Relaxed structures from a DFT study of interstitial Au in C (Fd-3m)

They can include metastable forms and reference structures, such as a clean host or a free molecule. Learned potentials proposed many of the starting structures, and made any amorphous part.

A periodic cell (AuC280, charge -1), relaxed in r2SCAN with forces of up to 0.12 eV/Å left:
281
Lattice="0 -7.1195 10.6792 -7.1195 -10.6792 0 10.6792 0 -7.1195" pbc="T T T"
C 4.022 -10.221 -6.673
C 9.362 -1.382 -6.648
C 3.129 -9.334 -5.79
C 4.903 -7.557 -5.778
C 6.671 -5.795 -5.768
C 8.444 -4.043 -5.744
C 8.578 -0.587 -5.606
C 2.252 -10.251 -4.86
C 4.009 -8.453 -4.891
C 5.785 -6.68 -4.882
C 7.56 -4.919 -4.867
C 5.763 -3.143 -4.861
C 9.345 -3.132 -4.881
C 7.568 -1.376 -4.844
C 3.144 -11.118 -3.978
C 1.329 -9.343 -4.002
C 4.9 -9.341 -3.999
C 3.11 -7.565 -4.003
C 6.676 -7.566 -3.995
C 4.887 -5.792 -3.993
C 6.663 -4.024 -3.982
C 8.447 -2.255 -3.971
C 4.877 -2.233 -3.985
C 6.666 -0.446 -3.992
C 2.229 -12.013 -3.108
C 0.439 -10.231 -3.114
C 4.019 -10.233 -3.101
C 2.218 -8.454 -3.116
C 5.787 -8.454 -3.108
C 0.436 -6.658 -3.1
C 3.999 -6.678 -3.109
C 7.567 -6.679 -3.105
C 2.215 -4.891 -3.107
C 5.777 -4.905 -3.101
C 3.994 -3.118 -3.101
C 7.562 -3.127 -3.1
C 5.775 -1.335 -3.107
C 3.121 -12.894 -2.231
C -2.233 -11.123 -2.217
C 1.331 -11.117 -2.23
C 4.903 -11.118 -2.222
C -0.451 -9.34 -2.223
C 3.111 -9.342 -2.227
C 1.325 -7.56 -2.226
C 4.893 -7.566 -2.22
C -0.449 -5.774 -2.214
C 3.107 -5.785 -2.222
C 6.675 -5.784 -2.22
C 1.326 -3.998 -2.215
C 4.887 -4.008 -2.217
C 8.457 -3.994 -2.233
C 3.109 -2.224 -2.216
C 6.668 -2.223 -2.223
C 2.233 -13.774 -1.352
C 7.574 -4.867 -1.358
C 0.442 -12.002 -1.345
C 4.009 -12.007 -1.339
C -1.34 -10.23 -1.333
C 2.219 -10.231 -1.34
C 5.787 -10.236 -1.335
C 0.437 -8.453 -1.336
C 3.995 -8.458 -1.34
C -3.112 -8.447 -1.33
C 7.57 -8.449 -1.33
C -1.337 -6.671 -1.328
C 2.212 -6.677 -1.339
C 5.787 -6.678 -1.327
C 0.438 -4.889 -1.325
C 4 -4.898 -1.332
C 2.222 -3.113 -1.328
C 5.779 -3.111 -1.335
C 4.001 -1.333 -1.328
C 3.135 -14.652 -0.475
C 1.333 -12.881 -0.468
C 4.901 -12.897 -0.455
C 3.109 -11.12 -0.453
C 4.885 -9.349 -0.454
C 3.095 -7.567 -0.459
C 8.474 -5.724 -0.499
C 6.676 -3.992 -0.457
C -4.004 -11.119 -0.441
C -0.452 -11.12 -0.449
C -2.226 -9.34 -0.442
C 1.325 -9.344 -0.45
C -3.996 -7.555 -0.44
C -0.449 -7.563 -0.443
C 6.693 -7.561 -0.439
C -2.226 -5.786 -0.436
C 1.329 -5.785 -0.443
C 4.89 -5.789 -0.447
C -0.449 -4.006 -0.436
C 3.113 -4.007 -0.441
C 1.338 -2.222 -0.441
C 4.89 -2.224 -0.442
C 0.449 -13.758 0.41
C 4.019 -13.775 0.433
C -1.34 -12.01 0.443
C 2.22 -12.005 0.434
C 5.781 -12.021 0.44
C -3.115 -10.23 0.448
C 0.436 -10.234 0.441
C 3.99 -10.243 0.442
C -1.337 -8.453 0.448
C 2.209 -8.461 0.438
C 5.767 -8.473 0.439
C 0.441 -6.677 0.447
C 3.977 -6.688 0.42
C 7.604 -6.589 0.37
C 2.225 -4.901 0.446
C 5.787 -4.895 0.439
C 9.385 -4.837 0.399
C 4.005 -3.117 0.448
C 2.228 -1.332 0.448
C -4.883 -8.444 0.451
C -3.113 -6.674 0.454
C -1.339 -4.902 0.458
C 0.457 -3.127 0.45
C 8.697 -7.308 1.168
C 1.346 -14.62 1.275
C -4.003 -12.904 1.335
C -0.449 -12.897 1.326
C 3.111 -12.896 1.324
C 4.854 -11.166 1.334
C -5.776 -11.119 1.338
C -2.227 -11.121 1.335
C 1.322 -11.126 1.329
C 6.582 -9.474 1.303
C 3.086 -9.361 1.33
C -4 -9.339 1.34
C -0.45 -9.344 1.335
C -2.224 -7.564 1.341
C 1.328 -7.569 1.333
C 4.831 -7.588 1.294
C -0.445 -5.789 1.339
C 3.11 -5.793 1.328
C 6.689 -5.782 1.315
C 10.388 -5.676 1.258
C 1.342 -4.013 1.332
C 4.898 -4.01 1.334
C -0.416 -2.258 1.341
C 9.561 -6.479 2.108
C 0.497 -15.5 2.164
C 4.083 -15.504 2.207
C -1.332 -13.793 2.222
C 2.235 -13.765 2.21
C -6.663 -12.016 2.229
C -3.114 -12.011 2.225
C 0.436 -12.014 2.221
C 3.981 -12.032 2.223
C 5.705 -10.321 2.227
C -4.89 -10.23 2.229
C -1.338 -10.233 2.226
C 2.201 -10.249 2.223
C -3.113 -8.453 2.231
C 0.44 -8.457 2.224
C 3.957 -8.489 2.222
C 7.992 -7.701 2.219
C 5.692 -6.755 2.198
C -1.334 -6.678 2.23
C 2.22 -6.681 2.221
C 0.449 -4.898 2.224
C 4.004 -4.905 2.223
C 2.229 -3.117 2.222
C 7.237 -8.78 2.37
C 1.618 -16.187 2.909
C -0.436 -14.676 3.109
C 3.186 -14.608 3.116
C -5.777 -12.902 3.112
C -2.227 -12.9 3.112
C 1.324 -12.904 3.112
C 4.906 -12.892 3.121
C 3.071 -11.159 3.121
C 6.65 -11.162 3.135
C -4.002 -11.12 3.116
C -0.451 -11.124 3.114
C 1.323 -9.351 3.115
C 4.778 -9.446 3.147
C -2.224 -9.342 3.118
C 6.257 -7.915 3.057
C -0.444 -7.565 3.115
C 3.099 -7.578 3.112
C -2.225 -5.795 3.128
C 1.338 -5.786 3.108
C 4.878 -5.805 3.115
C -0.44 -4.009 3.116
C 3.116 -4.005 3.108
C 8.401 -9.466 3.201
Au 7.567 -6.729 3.76
C -1.362 -15.552 4.023
C 2.311 -15.483 3.976
C -3.126 -13.782 4.001
C 0.442 -13.79 4.002
C 4.038 -13.758 4.008
C -4.892 -12.009 4.004
C -1.338 -12.011 4.006
C 2.2 -12.029 4.009
C 5.777 -12.027 4.02
C 3.931 -10.298 4.02
C -3.113 -10.231 4.008
C 0.436 -10.237 4.007
C -1.333 -8.453 4.006
C 2.215 -8.463 4.003
C 0.452 -6.673 3.996
C 3.989 -6.689 4.009
C -1.329 -4.893 4.003
C 2.229 -4.894 3.996
C 0.451 -3.11 3.999
C 7.537 -10.309 4.072
C 5.597 -8.588 4.089
C -2.248 -14.659 4.886
C 1.34 -14.67 4.889
C -4.007 -12.897 4.886
C -0.45 -12.9 4.897
C 3.111 -12.901 4.902
C -2.226 -11.119 4.898
C 1.319 -11.128 4.902
C 4.871 -11.147 4.912
C 3.082 -9.362 4.91
C 6.634 -9.392 4.941
C -4.001 -9.341 4.9
C -0.445 -9.34 4.896
C -2.218 -7.561 4.896
C 1.344 -7.564 4.883
C 4.834 -7.59 4.937
C -0.432 -5.776 4.881
C 3.117 -5.785 4.887
C 1.344 -3.998 4.882
C -0.56 -16.35 5.025
C -3.118 -15.568 5.782
C 0.425 -15.545 5.812
C -4.89 -13.788 5.776
C -1.34 -13.783 5.787
C 2.22 -13.79 5.788
C -3.117 -12.016 5.779
C 0.434 -12.011 5.792
C 3.992 -12.022 5.8
C -1.339 -10.224 5.794
C 2.204 -10.24 5.798
C 3.967 -8.463 5.816
C 0.462 -8.446 5.768
C -1.317 -6.656 5.763
C 2.238 -6.669 5.771
C 5.749 -6.663 5.821
C 0.462 -4.881 5.765
C -0.398 -7.544 6.635
C 1.374 -5.769 6.644
C -2.252 -16.466 6.701
C -3.995 -14.674 6.668
C -0.444 -14.655 6.698
C -2.225 -12.897 6.675
C 1.328 -12.897 6.682
C -4.003 -11.134 6.663
C -0.453 -11.116 6.685
C 3.103 -11.125 6.687
C -2.227 -9.322 6.687
C 1.325 -9.34 6.684
C 3.099 -7.566 6.69
C -1.283 -8.406 7.527
C 0.511 -6.639 7.52
C -3.13 -17.349 7.582
C -4.872 -15.556 7.554
C -1.341 -15.567 7.574
C -3.109 -13.787 7.563
C -1.34 -12.009 7.571
C -3.129 -10.258 7.557
C 0.431 -10.223 7.579
C 2.219 -8.451 7.574
C -5.739 -14.643 8.445
C -4.004 -16.455 8.461
C -2.225 -14.677 8.46
C -3.995 -12.897 8.454
C -2.233 -11.128 8.459
C -0.459 -9.316 8.468
C 1.348 -7.55 8.451
C -4.887 -17.342 9.349
C -4.871 -13.772 9.343
C 0.453 -8.438 9.348
C -3.118 -12.019 9.352
C -1.363 -10.239 9.36
C -5.761 -16.441 10.234
C -0.407 -7.532 10.219

A periodic cell (AuC280, net moment 1 μB), relaxed in r2SCAN with forces of up to 0.17 eV/Å left:
281
Lattice="0 -7.1195 10.6792 -7.1195 -10.6792 0 10.6792 0 -7.1195" pbc="T T T"
C 4.027 -10.219 -6.674
C 9.357 -1.373 -6.663
C 3.136 -9.328 -5.792
C 4.906 -7.557 -5.778
C 6.672 -5.797 -5.769
C 8.443 -4.044 -5.746
C 8.567 -0.573 -5.646
C 2.243 -10.236 -4.877
C 4.013 -8.451 -4.89
C 5.786 -6.68 -4.881
C 7.56 -4.92 -4.868
C 5.761 -3.145 -4.861
C 9.343 -3.13 -4.886
C 7.553 -1.365 -4.863
C 3.136 -11.121 -3.99
C 1.327 -9.34 -4
C 4.901 -9.341 -4
C 3.112 -7.565 -4.001
C 6.677 -7.567 -3.995
C 4.889 -5.793 -3.992
C 6.664 -4.025 -3.983
C 4.877 -2.235 -3.984
C 8.45 -2.247 -3.984
C 6.662 -0.444 -3.992
C 2.226 -12.011 -3.115
C 0.439 -10.232 -3.113
C 4.014 -10.231 -3.109
C 2.22 -8.454 -3.115
C 5.788 -8.455 -3.108
C 0.438 -6.659 -3.098
C 4.001 -6.679 -3.106
C 7.568 -6.68 -3.106
C 2.218 -4.893 -3.105
C 5.779 -4.906 -3.099
C 3.995 -3.121 -3.099
C 7.56 -3.122 -3.107
C 5.775 -1.338 -3.106
C 3.12 -12.894 -2.235
C -2.232 -11.124 -2.217
C 1.33 -11.118 -2.23
C 4.899 -11.121 -2.227
C -0.451 -9.341 -2.222
C 3.111 -9.343 -2.228
C 1.327 -7.561 -2.223
C 4.895 -7.568 -2.219
C -0.448 -5.775 -2.214
C 3.109 -5.787 -2.218
C 6.677 -5.787 -2.219
C 1.328 -4 -2.215
C 4.889 -4.011 -2.215
C 8.459 -3.993 -2.236
C 3.11 -2.226 -2.215
C 6.669 -2.225 -2.222
C 2.233 -13.775 -1.354
C 7.574 -4.869 -1.358
C 0.442 -12.005 -1.344
C 4.008 -12.008 -1.343
C -1.34 -10.232 -1.333
C 2.219 -10.232 -1.341
C 5.785 -10.237 -1.339
C 0.438 -8.454 -1.335
C 3.996 -8.459 -1.339
C 7.571 -8.451 -1.331
C -3.111 -8.449 -1.33
C -1.336 -6.672 -1.328
C 2.214 -6.678 -1.336
C 5.79 -6.68 -1.325
C 0.438 -4.891 -1.326
C 4.003 -4.9 -1.328
C 2.224 -3.115 -1.328
C 5.781 -3.115 -1.332
C 4.003 -1.336 -1.328
C 3.136 -14.653 -0.476
C 1.335 -12.885 -0.465
C 4.901 -12.898 -0.457
C 3.108 -11.122 -0.455
C 4.883 -9.352 -0.455
C 3.097 -7.57 -0.455
C 8.478 -5.727 -0.499
C 6.679 -3.997 -0.451
C -4.001 -11.121 -0.441
C -0.45 -11.122 -0.448
C -2.225 -9.341 -0.442
C 1.325 -9.346 -0.45
C -3.994 -7.556 -0.44
C -0.448 -7.565 -0.443
C 6.696 -7.566 -0.438
C -2.226 -5.788 -0.437
C 1.33 -5.786 -0.442
C 4.894 -5.794 -0.441
C -0.45 -4.006 -0.438
C 3.115 -4.009 -0.44
C 1.339 -2.222 -0.443
C 4.893 -2.227 -0.441
C 0.452 -13.765 0.417
C 4.02 -13.776 0.43
C -1.338 -12.013 0.444
C 2.221 -12.007 0.434
C 5.781 -12.022 0.438
C -3.113 -10.231 0.448
C 0.437 -10.236 0.441
C 3.989 -10.246 0.441
C -1.336 -8.454 0.448
C 2.21 -8.463 0.439
C 5.768 -8.479 0.439
C 0.441 -6.678 0.447
C 3.98 -6.69 0.428
C 7.612 -6.598 0.374
C 2.224 -4.9 0.446
C 5.79 -4.901 0.448
C 9.389 -4.841 0.4
C 0.454 -3.123 0.445
C 4.007 -3.12 0.449
C 2.23 -1.333 0.447
C -4.88 -8.445 0.451
C -3.112 -6.676 0.454
C -1.339 -4.904 0.457
C 8.707 -7.313 1.159
C 1.355 -14.627 1.282
C -4.001 -12.905 1.335
C -0.446 -12.899 1.328
C 3.112 -12.898 1.323
C 4.851 -11.17 1.332
C -5.774 -11.119 1.336
C -2.225 -11.122 1.335
C 1.322 -11.128 1.329
C 6.577 -9.482 1.301
C 3.086 -9.363 1.329
C -3.998 -9.34 1.34
C -0.449 -9.346 1.334
C -2.224 -7.566 1.341
C 1.328 -7.57 1.333
C 4.838 -7.597 1.3
C -0.445 -5.789 1.338
C 3.109 -5.794 1.33
C 6.701 -5.792 1.324
C 10.393 -5.676 1.257
C 1.34 -4.011 1.333
C 4.899 -4.012 1.339
C -0.421 -2.251 1.338
C 9.571 -6.482 2.108
C 0.5 -15.504 2.174
C 4.088 -15.504 2.206
C -1.331 -13.794 2.224
C 2.24 -13.765 2.212
C -6.665 -12.014 2.224
C -3.113 -12.013 2.224
C 0.437 -12.015 2.222
C 3.981 -12.034 2.224
C 2.201 -10.251 2.223
C 5.701 -10.328 2.225
C -4.888 -10.23 2.228
C -1.337 -10.235 2.226
C -3.111 -8.454 2.232
C 0.44 -8.459 2.224
C 3.955 -8.493 2.223
C 8.026 -7.743 2.212
C 5.696 -6.752 2.205
C -1.334 -6.679 2.23
C 2.219 -6.682 2.221
C 0.448 -4.898 2.222
C 4.002 -4.905 2.224
C 2.228 -3.117 2.221
C 7.229 -8.789 2.368
C 1.636 -16.198 2.93
C -0.435 -14.675 3.113
C 3.192 -14.605 3.114
C -5.778 -12.902 3.11
C -2.225 -12.901 3.114
C 1.326 -12.905 3.113
C 4.906 -12.894 3.12
C 3.07 -11.161 3.121
C 6.648 -11.166 3.134
C -4.001 -11.121 3.115
C -0.45 -11.125 3.115
C 4.771 -9.453 3.143
C 1.323 -9.352 3.115
C -2.223 -9.344 3.118
C 6.266 -7.93 3.076
C -0.443 -7.567 3.114
C 3.096 -7.58 3.113
C -2.224 -5.796 3.127
C 1.337 -5.786 3.108
C 4.875 -5.805 3.119
C -0.44 -4.008 3.113
C 3.116 -4.006 3.109
C 8.397 -9.469 3.195
Au 7.54 -6.704 3.744
C -1.362 -15.552 4.022
C 2.322 -15.476 3.982
C -3.124 -13.784 4.001
C 0.443 -13.789 4.005
C 4.04 -13.757 4.01
C -4.893 -12.01 4.001
C -1.337 -12.012 4.007
C 2.201 -12.03 4.01
C 5.776 -12.031 4.02
C 3.929 -10.301 4.021
C -3.112 -10.232 4.007
C 0.437 -10.239 4.008
C -1.332 -8.454 4.006
C 2.214 -8.465 4.003
C 0.452 -6.673 3.995
C 3.985 -6.69 4.011
C -1.329 -4.893 4
C 2.228 -4.894 3.996
C 0.45 -3.11 3.996
C 7.534 -10.312 4.071
C 5.584 -8.596 4.089
C -2.246 -14.661 4.892
C 1.342 -14.667 4.891
C -4.006 -12.898 4.886
C -0.449 -12.9 4.899
C 3.112 -12.901 4.904
C -2.225 -11.119 4.897
C 1.321 -11.13 4.903
C 4.871 -11.15 4.912
C 3.081 -9.365 4.91
C 6.628 -9.396 4.936
C -4.001 -9.343 4.899
C -0.444 -9.342 4.895
C -2.217 -7.562 4.896
C 1.344 -7.564 4.882
C 4.829 -7.592 4.937
C -0.431 -5.776 4.879
C 3.116 -5.786 4.888
C 1.344 -3.998 4.88
C -0.56 -16.354 5.043
C -3.12 -15.569 5.784
C 0.426 -15.541 5.819
C -4.891 -13.789 5.774
C -1.339 -13.783 5.788
C 2.222 -13.79 5.791
C -3.116 -12.016 5.778
C 0.436 -12.011 5.793
C 3.993 -12.024 5.802
C -1.337 -10.226 5.793
C 2.205 -10.242 5.8
C 3.965 -8.466 5.818
C 0.465 -8.447 5.766
C -1.314 -6.657 5.761
C 2.238 -6.67 5.771
C 5.742 -6.665 5.828
C 0.463 -4.881 5.764
C -0.393 -7.545 6.631
C 1.375 -5.769 6.643
C -2.256 -16.465 6.704
C -3.996 -14.674 6.668
C -0.445 -14.653 6.702
C -2.225 -12.898 6.675
C 1.33 -12.898 6.684
C -4.004 -11.136 6.66
C -0.452 -11.118 6.685
C 3.105 -11.128 6.688
C -2.225 -9.325 6.685
C 1.327 -9.342 6.684
C 3.099 -7.567 6.69
C -1.274 -8.41 7.52
C 0.515 -6.64 7.519
C -3.13 -17.351 7.583
C -4.871 -15.556 7.554
C -1.342 -15.567 7.575
C -3.109 -13.788 7.563
C -1.339 -12.01 7.571
C -3.128 -10.26 7.556
C 0.434 -10.226 7.577
C 2.221 -8.453 7.574
C -5.737 -14.642 8.443
C 1.352 -7.551 8.449
C -4.003 -16.456 8.461
C -2.225 -14.678 8.46
C -3.995 -12.898 8.453
C -2.233 -11.13 8.458
C -0.455 -9.318 8.465
C -4.884 -17.343 9.348
C -4.87 -13.774 9.343
C 0.457 -8.439 9.344
C -3.118 -12.021 9.351
C -1.362 -10.24 9.355
C -5.757 -16.441 10.233
C -0.4 -7.527 10.211

A periodic cell (AuC280, charge +2, net moment 1 μB), relaxed in r2SCAN:
281
Lattice="0 -7.1195 10.6792 -7.1195 -10.6792 0 10.6792 0 -7.1195" pbc="T T T"
C 4.056 -10.221 -6.66
C 9.503 -1.383 -6.585
C 3.149 -9.341 -5.781
C 4.906 -7.558 -5.781
C 6.677 -5.781 -5.782
C 8.461 -4.002 -5.784
C 8.672 -0.598 -5.61
C 2.27 -10.234 -4.857
C 4.017 -8.449 -4.889
C 5.789 -6.671 -4.89
C 7.566 -4.892 -4.894
C 5.777 -3.121 -4.893
C 9.365 -3.128 -4.881
C 7.576 -1.353 -4.867
C 3.159 -11.133 -3.968
C 1.326 -9.344 -4
C 4.905 -9.343 -3.999
C 3.111 -7.565 -4.006
C 6.677 -7.562 -4.002
C 4.893 -5.787 -4.003
C 6.673 -4.009 -4.003
C 8.468 -2.254 -3.978
C 4.888 -2.225 -4.003
C 6.67 -0.439 -3.996
C 2.232 -12.018 -3.103
C 0.439 -10.233 -3.113
C 4.018 -10.233 -3.103
C 2.214 -8.454 -3.121
C 5.787 -8.453 -3.113
C 0.434 -6.659 -3.104
C 4.001 -6.676 -3.116
C 7.565 -6.675 -3.112
C 2.225 -4.896 -3.115
C 5.782 -4.898 -3.114
C 4.004 -3.118 -3.114
C 7.563 -3.128 -3.105
C 5.781 -1.337 -3.114
C 3.118 -12.909 -2.222
C -2.228 -11.124 -2.222
C 1.327 -11.126 -2.227
C 4.898 -11.129 -2.223
C -0.454 -9.342 -2.223
C 3.097 -9.347 -2.237
C 1.319 -7.562 -2.231
C 4.887 -7.568 -2.23
C -0.448 -5.774 -2.215
C 3.11 -5.788 -2.229
C 6.674 -5.788 -2.224
C 1.344 -4.007 -2.222
C 4.893 -4.007 -2.227
C 8.456 -4.014 -2.22
C 3.121 -2.227 -2.224
C 6.671 -2.229 -2.225
C 3.97 -8.457 -1.362
C 2.225 -13.795 -1.339
C 0.438 -12.016 -1.34
C 4 -12.018 -1.337
C -1.34 -10.234 -1.335
C 2.209 -10.238 -1.343
C 5.776 -10.242 -1.345
C 0.432 -8.454 -1.339
C 7.563 -8.457 -1.333
C -3.112 -8.448 -1.33
C -1.338 -6.668 -1.331
C 2.205 -6.677 -1.35
C 5.779 -6.676 -1.337
C 0.455 -4.899 -1.331
C 4.002 -4.896 -1.341
C 7.565 -4.901 -1.332
C 2.238 -3.119 -1.334
C 5.781 -3.119 -1.336
C 4.009 -1.337 -1.333
C 3.122 -14.679 -0.458
C 1.328 -12.905 -0.455
C 4.89 -12.91 -0.452
C 3.092 -11.134 -0.457
C 4.837 -9.362 -0.492
C 1.314 -9.349 -0.454
C 3.074 -7.569 -0.475
C 4.881 -5.789 -0.455
C -3.993 -11.122 -0.441
C -0.453 -11.127 -0.448
C -2.225 -9.341 -0.443
C -3.995 -7.554 -0.441
C -0.453 -7.562 -0.445
C 6.667 -7.579 -0.447
C -2.224 -5.778 -0.441
C 1.331 -5.789 -0.449
C 8.463 -5.786 -0.446
C -0.413 -4.02 -0.439
C 3.119 -4.009 -0.445
C 6.672 -4.009 -0.448
C 1.363 -2.23 -0.439
C 4.895 -2.228 -0.445
C 0.44 -13.789 0.432
C 4.006 -13.794 0.44
C -1.338 -12.017 0.444
C 2.208 -12.02 0.438
C 5.772 -12.029 0.437
C 3.963 -10.252 0.429
C -3.109 -10.232 0.448
C 0.431 -10.239 0.44
C -1.339 -8.453 0.446
C 2.193 -8.461 0.43
C 5.675 -8.454 0.362
C -3.11 -6.668 0.448
C 0.436 -6.676 0.442
C 3.939 -6.67 0.399
C -1.329 -4.893 0.446
C 2.221 -4.899 0.441
C 5.778 -4.9 0.441
C 9.367 -4.882 0.429
C 4.008 -3.118 0.445
C -4.876 -8.443 0.451
C 7.584 -6.685 0.459
C 0.488 -3.135 0.456
C 2.245 -1.335 0.451
C 6.482 -9.503 1.199
C 1.346 -14.662 1.305
C -3.995 -12.906 1.339
C -0.451 -12.907 1.332
C 3.099 -12.914 1.326
C 4.831 -11.177 1.319
C -2.224 -11.124 1.336
C 1.314 -11.134 1.329
C 3.065 -9.364 1.317
C -3.993 -9.339 1.341
C -0.454 -9.346 1.334
C -2.224 -7.561 1.338
C 1.317 -7.568 1.33
C 4.772 -7.567 1.254
C 8.646 -7.48 1.303
C -0.447 -5.786 1.337
C 3.088 -5.784 1.324
C 6.668 -5.801 1.332
C 10.341 -5.73 1.291
C 1.352 -4.017 1.339
C 4.89 -4.008 1.337
C -5.75 -11.121 1.351
C -0.345 -2.264 1.386
C 6.875 -8.597 2.09
C 4.06 -15.538 2.218
C -1.338 -13.796 2.224
C 2.224 -13.789 2.22
C -3.11 -12.014 2.227
C 0.432 -12.021 2.223
C 3.969 -12.042 2.223
C 2.191 -10.252 2.22
C 5.668 -10.328 2.223
C -4.876 -10.23 2.234
C -1.339 -10.236 2.226
C -3.11 -8.451 2.229
C 0.432 -8.459 2.223
C 3.925 -8.481 2.202
C -1.336 -6.675 2.227
C 2.204 -6.678 2.218
C 5.612 -6.643 2.153
C 9.514 -6.579 2.169
C 0.447 -4.9 2.226
C 3.973 -4.882 2.22
C 7.579 -4.869 2.206
C 2.231 -3.116 2.229
C -6.624 -12.02 2.257
C 8.097 -8.22 2.432
C 6.11 -7.798 2.908
C 1.567 -16.284 2.958
C -0.448 -14.679 3.122
C 3.162 -14.644 3.107
C -5.76 -12.907 3.133
C -2.228 -12.903 3.118
C 1.321 -12.911 3.114
C 4.899 -12.898 3.113
C 3.069 -11.156 3.114
C -3.995 -11.123 3.122
C -0.453 -11.127 3.116
C 6.665 -11.126 3.103
C 1.315 -9.352 3.113
C 4.764 -9.433 3.117
C -2.224 -9.344 3.118
C -0.45 -7.566 3.116
C 3.079 -7.572 3.108
C -2.224 -5.785 3.116
C 1.327 -5.788 3.114
C 4.831 -5.762 3.115
C -0.438 -4.016 3.123
C 3.103 -3.998 3.116
C 8.634 -9.362 3.189
Au 7.499 -6.836 3.828
C -1.379 -15.54 4.018
C 2.277 -15.532 4.004
C -3.13 -13.783 4.005
C 0.438 -13.794 4.008
C 4.023 -13.777 4.01
C -4.885 -12.014 4.013
C -1.339 -12.014 4.008
C 2.201 -12.03 4.007
C 5.784 -12.012 4.008
C 3.933 -10.285 4.015
C -3.111 -10.234 4.009
C 0.433 -10.24 4.007
C 7.575 -10.214 3.993
C -1.337 -8.456 4.007
C 2.205 -8.463 4.003
C 5.597 -8.536 4.046
C 0.442 -6.678 4.003
C 3.964 -6.673 4.006
C -1.333 -4.901 4.008
C 2.216 -4.894 4.002
C 0.45 -3.117 4.008
C -2.256 -14.656 4.899
C 1.331 -14.675 4.895
C -4.008 -12.901 4.896
C -0.452 -12.901 4.9
C 3.11 -12.904 4.897
C -2.227 -11.123 4.899
C 1.321 -11.13 4.899
C 4.88 -11.135 4.896
C 3.082 -9.358 4.902
C -4.006 -9.346 4.895
C -0.448 -9.345 4.897
C 6.661 -9.349 4.885
C -2.224 -7.565 4.897
C 1.333 -7.567 4.889
C 4.825 -7.567 4.923
C -0.443 -5.787 4.894
C 3.099 -5.781 4.894
C 1.335 -4.005 4.893
C -0.566 -16.337 5.024
C -3.129 -15.568 5.788
C 0.422 -15.541 5.816
C -4.898 -13.795 5.783
C -1.344 -13.781 5.792
C 2.221 -13.793 5.787
C -3.118 -12.019 5.781
C 0.437 -12.014 5.789
C 4 -12.019 5.79
C -1.337 -10.232 5.793
C 2.211 -10.242 5.791
C 0.456 -8.457 5.776
C 3.97 -8.461 5.804
C -1.327 -6.678 5.782
C 2.225 -6.674 5.779
C 5.739 -6.661 5.821
C 0.45 -4.895 5.778
C -2.257 -16.459 6.702
C -4.005 -14.677 6.675
C -0.452 -14.654 6.701
C -2.229 -12.895 6.681
C 1.329 -12.9 6.678
C -4.011 -11.143 6.657
C -0.447 -11.12 6.682
C 3.112 -11.127 6.677
C -2.228 -9.333 6.685
C 1.337 -9.347 6.677
C -0.41 -7.561 6.654
C 3.102 -7.565 6.685
C 1.356 -5.778 6.66
C -3.132 -10.256 7.547
C -1.275 -8.446 7.546
C 0.493 -6.664 7.541
C -3.129 -17.352 7.58
C -4.883 -15.565 7.562
C -1.345 -15.566 7.575
C -3.114 -13.788 7.566
C -1.338 -12.004 7.572
C 0.458 -10.236 7.567
C 2.229 -8.457 7.569
C -5.757 -14.662 8.45
C -4.002 -16.457 8.462
C -2.228 -14.676 8.461
C -4.002 -12.898 8.454
C -2.227 -11.113 8.468
C -0.408 -9.344 8.455
C 1.36 -7.559 8.454
C -4.881 -13.781 9.345
C -3.114 -12.008 9.344
C 0.486 -8.451 9.349
C -4.878 -17.347 9.35
C -1.28 -10.247 9.352
C -5.751 -16.447 10.24
C -0.352 -7.544 10.253
